Relaxed structures: InGa3Al2P6

The amount of S in InGa3Al2P6 was varied, by putting it in place of one P atom (site 6 of 6) in cells of 24 and 12 atoms. In each cell the atoms and the lattice relaxed.

InGa3Al2P6 (Pmm2), relaxed in PBEsol+D3(BJ) (GPAW):
{"group": "Pmm2", "cell": {"a": 3.886, "b": 3.89, "c": 16.509}, "sites": [["Al", "1a", 0, 0, 0.6707], ["Al", "1d", 0.5, 0.5, 0.1589], ["Ga", "1a", 0, 0, 0.9963], ["Ga", "1d", 0.5, 0.5, 0.5081], ["Ga", "1d", 0.5, 0.5, 0.8332], ["In", "1a", 0, 0, 0.3331], ["P", "1b", 0, 0.5, 0.0782], ["P", "1b", 0, 0.5, 0.427], ["P", "1b", 0, 0.5, 0.7512], ["P", "1c", 0.5, 0, 0.2386], ["P", "1c", 0.5, 0, 0.59], ["P", "1c", 0.5, 0, 0.9147]]}

InGa3Al2P6 (Pmm2), relaxed in LDA (CP2K):
{"group": "Pmm2", "cell": {"a": 3.873, "b": 3.877, "c": 16.476}, "sites": [["Al", "1a", 0, 0, 0.6712], ["Al", "1d", 0.5, 0.5, 0.158], ["Ga", "1a", 0, 0, 0.9954], ["Ga", "1d", 0.5, 0.5, 0.5087], ["Ga", "1d", 0.5, 0.5, 0.8336], ["In", "1a", 0, 0, 0.3334], ["P", "1b", 0, 0.5, 0.0767], ["P", "1b", 0, 0.5, 0.4284], ["P", "1b", 0, 0.5, 0.7522], ["P", "1c", 0.5, 0, 0.2379], ["P", "1c", 0.5, 0, 0.5901], ["P", "1c", 0.5, 0, 0.9144]]}

S substituting for P (site 6 of 6) in InGa3Al2P6 (Pmm2), 8.33% S, relaxed in r2SCAN (VASP):
24
Lattice="3.8965 3.9371 0 3.8965 -3.9371 0 -3.8965 0 -16.5556" pbc="T T T"
S 0 -1.969 -15.276
P 0 1.969 -15.27
Al 1.951 -1.969 -13.916
Al 1.945 1.969 -13.916
P -1.948 0 -12.643
P 1.948 0 -12.643
In 0 0.003 -11.026
In 3.896 -0.003 -11.026
P 0 -1.969 -9.468
P 0 1.969 -9.467
Ga 1.949 -1.969 -8.122
Ga 1.947 1.969 -8.122
P 1.948 0 -6.783
P 5.845 0 -6.783
Al 0 -0.003 -5.437
Al 3.896 0.003 -5.437
P 3.896 -1.969 -4.114
P 3.896 1.969 -4.092
Ga 1.954 -1.969 -2.757
Ga 1.942 1.969 -2.757
P 1.948 0 -1.413
P 5.845 0 -1.413
Ga 3.896 0.1 -0.117
Ga 3.896 3.837 -0.117

S substituting for P (site 6 of 6) in InGa3Al2P6 (Pmm2), 8.33% S, relaxed in PBEsol (VASP):
24
Lattice="3.8897 3.9246 0 3.8897 -3.9246 0 -3.8897 0 -16.5234" pbc="T T T"
S 0 -1.962 -15.259
P 0 1.962 -15.241
Al 1.946 -1.962 -13.888
Al 1.944 1.962 -13.888
P -1.945 0 -12.607
P 1.945 0 -12.607
In 0 0.006 -11.001
In 3.89 -0.006 -11.001
P 0 -1.962 -9.452
P 0 1.962 -9.446
Ga 1.944 -1.962 -8.11
Ga 1.945 1.962 -8.11
P 1.945 0 -6.776
P 5.834 0 -6.776
Al 0 -0.002 -5.427
Al 3.89 0.002 -5.427
P 3.89 -1.962 -4.097
P 3.89 1.962 -4.081
Ga 1.948 -1.962 -2.752
Ga 1.941 1.962 -2.752
P 1.945 0 -1.412
P 5.834 0 -1.412
Ga 3.89 0.094 -0.118
Ga 3.89 3.831 -0.118

S substituting for P (site 6 of 6) in InGa3Al2P6 (Pmm2), 8.33% S, relaxed in LDA (CP2K):
24
Lattice="3.8635 3.9 0 3.8635 -3.9 0 -3.8635 0 -16.4109" pbc="T T T"
S 0 -1.95 -15.157
P 0 1.95 -15.133
Al 1.933 -1.95 -13.793
Al 1.931 1.95 -13.793
P -1.932 0 -12.527
P 1.932 0 -12.527
In 0 0.005 -10.929
In 3.864 -0.005 -10.929
P 0 -1.95 -9.389
P 0 1.95 -9.383
Ga 1.931 -1.95 -8.055
Ga 1.932 1.95 -8.055
P 1.932 0 -6.726
P 5.795 0 -6.726
Al 0 -0.002 -5.39
Al 3.864 0.002 -5.39
P 3.864 -1.95 -4.073
P 3.864 1.95 -4.057
Ga 1.935 -1.95 -2.732
Ga 1.928 1.95 -2.732
P 1.932 0 -1.401
P 5.795 0 -1.401
Ga 3.863 0.088 -0.111
Ga 3.863 3.812 -0.111

S substituting for P (site 6 of 6) in InGa3Al2P6 (Pmm2), 16.7% S, relaxed in r2SCAN (VASP):
12
Lattice="3.926 0 0 0 3.9916 0 0 0 16.2511" pbc="T T T"
S 0 1.996 1.259
Al 1.963 1.996 2.565
P 1.963 0 3.785
In 0 0 5.4
P 0 1.996 6.94
Ga 1.963 1.996 8.284
P 1.963 0 9.595
Al 0 0 10.93
P 0 1.996 12.237
Ga 1.963 1.996 13.577
P 1.963 0 14.901
Ga 0 0 16.158

S substituting for P (site 6 of 6) in InGa3Al2P6 (Pmm2), 16.7% S, relaxed in PBEsol (VASP):
12
Lattice="3.9236 0 0 0 3.9886 0 0 0 16.1686" pbc="T T T"
S 0 1.994 1.239
Al 1.962 1.994 2.553
P 1.962 0 3.774
In 0 0 5.378
P 0 1.994 6.905
Ga 1.962 1.994 8.242
P 1.962 0 9.543
Al 0 0 10.876
P 0 1.994 12.182
Ga 1.962 1.994 13.51
P 1.962 0 14.824
Ga 0 0 16.069

S substituting for P (site 6 of 6) in InGa3Al2P6 (Pmm2), 16.7% S, relaxed in PBEsol+D3(BJ) (GPAW):
12
Lattice="3.9166 0 0 0 3.9778 0 0 0 16.0171" pbc="T T T"
S 0 1.989 1.252
Al 1.958 1.989 2.535
P 1.958 0 3.738
In 0 0 5.314
P 0 1.989 6.815
Ga 1.958 1.989 8.155
P 1.958 0 9.458
Al 0 0 10.769
P 0 1.989 12.052
Ga 1.958 1.989 13.381
P 1.958 0 14.694
Ga 0 0 15.949

S substituting for P (site 6 of 6) in InGa3Al2P6 (Pmm2), 16.7% S, relaxed in LDA (CP2K):
12
Lattice="3.8965 0 0 0 3.9599 0 0 0 16.0703" pbc="T T T"
S 0 1.98 1.234
Al 1.948 1.98 2.536
P 1.948 0 3.746
In 0 0 5.34
P 0 1.98 6.862
Ga 1.948 1.98 8.19
P 1.948 0 9.489
Al 0 0 10.81
P 0 1.98 12.106
Ga 1.948 1.98 13.43
P 1.948 0 14.735
Ga 0 0 15.979
